GeSeS (Pmmn)

GeSeS was derived from GeS2 (P42/nmc) by making a 4 + 4 superlattice of S and Se (001) planes.

r2SCAN+D3(BJ): meta-GGA DFT (VASP), gave the structure
G0W0@HSE06: many-body GW (VASP), at the r2SCAN+D3(BJ) geometry
rev-vdW-DF2: plane-wave DFT (VASP), relaxed for itself

Computing times, on virtual CPUs of a shared Intel Xeon server
Method | k-points | One run
r2SCAN+D3(BJ) (VASP) | 8×8×1 | 4.1 min on 4 CPUs
rev-vdW-DF2 (VASP) | 8×8×1 | 2.7 min on 4 CPUs
r2SCAN (VASP) | 8×8×1 | 21 min on 1 CPU
HSE06+D3(BJ) (VASP) | 4×4×1 | 13 min on 16 CPUs
G0W0@HSE06 (VASP) | 5×5×1 | 2.8 h on 16 CPUs
evGW0@r2SCAN (VASP) | 4×4×1 | 46 min on 16 CPUs
One run is the wall time to compute the 12-atom cell from scratch, at fixed geometry with those k-points, plus any analysis of its bands, orbitals and charges, which differs between methods.

The G0W0@HSE06 gap is rough, as its basis and k-mesh aren't fully converged. The formation energy's elemental references include the S8 molecule. Optical values are for the mean permittivity over polarisations, from direct transitions, broadened by 0.1 eV or more, and lack excitons, local fields and phonons. They have a k-mesh of their own (12×12×2), which can leave them a few per cent off. For G0W0@HSE06 they come from the transitions of r2SCAN+D3(BJ), all moved by the difference between the direct gaps, which can jump by a few tenths of an eV where that gap changes its k-point or its bands. The onset of absorption is not the band gap. In tests on known crystals, it was typically 23% too low in PBEsol and 8% too low in r2SCAN. In tests on transparent crystals, the index at 589 nm was typically 11% too high in PBEsol and 6% too high in r2SCAN.

The crystal is orthorhombic (Pmmn). Its primitive cell in fractional coordinates:
a, b, c = 3.575, 3.574, 22.345 Å; α, β, γ = 90°, 90°, 90°
Se 0.5 0 0.4259
Se 0 0.5 0.8241
Se 0.5 0 0.6865
Se 0 0.5 0.5635
S 0.5 0 0.9439
S 0 0.5 0.3061
S 0.5 0 0.1827
S 0 0.5 0.0673
Ge 0 0 0.2444
Ge 0 0 0.7554
Ge 0.5 0.5 0.0056
Ge 0.5 0.5 0.4946

Property | r2SCAN+D3(BJ) | G0W0@HSE06 | rev-vdW-DF2
Band gap (eV) | 0.31 | 1.59 | 0.00
Formation energy (eV/atom) | −0.342 | n/a | −0.280
Volume per atom (Å³) | 23.79 | n/a | 23.89
Onset of strong absorption (10 per μm), in eV | 3.14 | 4.11 | n/a
Reflectance at 589 nm (%) | 23.6 | 20.4 | 28.0
Refractive index at 589 nm | 2.88 | 2.64 | 3.22

In r2SCAN+D3(BJ) the valence edge is mainly Se p; the conduction edge is mainly Ge s and S p. The self-consistent evGW0@r2SCAN in the program VASP gives a band gap of 1.42 eV.